Relaxed structures: NbCo3Al2

In NbCo3Al2, a fraction x of the Nb atoms was replaced by Ta. Every composition used one cell of 12 atoms with 2 of these sites, and the atoms and the lattice relaxed.

NbCo3Al2 (P4/mmm), relaxed in optB88-vdW (VASP):
{"group": "P4/mmm", "cell": {"a": 2.796, "c": 9.481}, "sites": [["Al", "2g", 0, 0, 0.3443], ["Co", "1d", 0.5, 0.5, 0.5], ["Co", "2h", 0.5, 0.5, 0.192], ["Nb", "1a", 0, 0, 0]]}

TaNbCo6Al4 (I4/mmm), relaxed in PBEsol (our DFT code):
{"group": "I4/mmm", "cell": {"a": 3.927, "c": 18.741}, "sites": [["Al", "4e", 0, 0, 0.1722], ["Al", "4e", 0, 0, 0.3278], ["Co", "4d", 0, 0.5, 0.25], ["Co", "8g", 0, 0.5, 0.0953], ["Nb", "2b", 0, 0, 0.5], ["Ta", "2a", 0, 0, 0]]}

TaNbCo6Al4 (I4/mmm), relaxed in optB88-vdW (VASP):
{"group": "I4/mmm", "cell": {"a": 3.958, "c": 18.932}, "sites": [["Al", "4e", 0, 0, 0.1723], ["Al", "4e", 0, 0, 0.3278], ["Co", "4d", 0, 0.5, 0.25], ["Co", "8g", 0, 0.5, 0.0958], ["Nb", "2b", 0, 0, 0.5], ["Ta", "2a", 0, 0, 0]]}

TaNbCo6Al4 (I4/mmm), relaxed in r2SCAN+rVV10 (our DFT code):
{"group": "I4/mmm", "cell": {"a": 3.928, "c": 18.724}, "sites": [["Al", "4e", 0, 0, 0.1726], ["Al", "4e", 0, 0, 0.3274], ["Co", "4d", 0, 0.5, 0.25], ["Co", "8g", 0, 0.5, 0.0962], ["Nb", "2b", 0, 0, 0.5], ["Ta", "2a", 0, 0, 0]]}

TaNbCo6Al4 (I4/mmm), relaxed in TM (VASP):
{"group": "I4/mmm", "cell": {"a": 3.93, "c": 18.735}, "sites": [["Al", "4e", 0, 0, 0.1725], ["Al", "4e", 0, 0, 0.3275], ["Co", "4d", 0, 0.5, 0.25], ["Co", "8g", 0, 0.5, 0.0961], ["Nb", "2b", 0, 0, 0.5], ["Ta", "2a", 0, 0, 0]]}

TaNbCo6Al4 (I4/mmm), relaxed in HSE06 (our DFT code):
{"group": "I4/mmm", "cell": {"a": 3.916, "c": 18.722}, "sites": [["Al", "4e", 0, 0, 0.1726], ["Al", "4e", 0, 0, 0.3275], ["Co", "4d", 0, 0.5, 0.25], ["Co", "8g", 0, 0.5, 0.0974], ["Nb", "2b", 0, 0, 0.5], ["Ta", "2a", 0, 0, 0]]}

TaCo3Al2 (P4/mmm), relaxed in optB88-vdW (VASP):
{"group": "P4/mmm", "cell": {"a": 2.801, "c": 9.452}, "sites": [["Al", "2g", 0, 0, 0.3446], ["Co", "1d", 0.5, 0.5, 0.5], ["Co", "2h", 0.5, 0.5, 0.191], ["Ta", "1a", 0, 0, 0]]}

TaCo3Al2 (P4/mmm), relaxed in r2SCAN+rVV10 (our DFT code):
{"group": "P4/mmm", "cell": {"a": 2.779, "c": 9.346}, "sites": [["Al", "2g", 0, 0, 0.3452], ["Co", "1d", 0.5, 0.5, 0.5], ["Co", "2h", 0.5, 0.5, 0.1915], ["Ta", "1a", 0, 0, 0]]}
